Relaxed structures: TiO2

Biaxial strain was applied to TiO2 in the (110) plane. Positive strain is tensile. The atoms and the rest of the lattice relaxed, so that the only stress is the imposed one.

TiO2 (I41/amd), relaxed in PBEsol (VASP):
{"group": "I4_1/amd", "origin": 2, "cell": {"a": 3.773, "c": 9.564}, "sites": [["O", "8e", 0, 0.25, 0.0825], ["Ti", "4a", 0, 0.25, 0.875]]}

TiO2 (I41/amd), +1.5% biaxial strain in the (110) plane, relaxed in PBEsol (VASP):
{"group": "Fddd", "origin": 2, "cell": {"a": 5.249, "b": 5.416, "c": 9.707}, "sites": [["O", "16g", 0.125, 0.125, 0.3307], ["Ti", "8a", 0.125, 0.125, 0.125]]}

TiO2 (I41/amd), +3% biaxial strain in the (110) plane, relaxed in PBEsol (VASP):
{"group": "Fddd", "origin": 2, "cell": {"a": 5.162, "b": 5.496, "c": 9.851}, "sites": [["O", "16g", 0.125, 0.125, 0.3288], ["Ti", "8a", 0.125, 0.125, 0.125]]}

TiO2 (I41/amd), +4.5% biaxial strain in the (110) plane, relaxed in PBEsol (VASP):
{"group": "Fddd", "origin": 2, "cell": {"a": 5.075, "b": 5.576, "c": 9.994}, "sites": [["O", "16g", 0.125, 0.125, 0.3271], ["Ti", "8a", 0.125, 0.125, 0.125]]}

TiO2 (I41/amd), +4.5% biaxial strain in the (110) plane, other dimensions held, relaxed in PBEsol (VASP):
{"group": "Fddd", "origin": 2, "cell": {"a": 5.336, "b": 5.576, "c": 9.994}, "sites": [["O", "16g", 0.125, 0.125, 0.3273], ["Ti", "8a", 0.125, 0.125, 0.125]]}
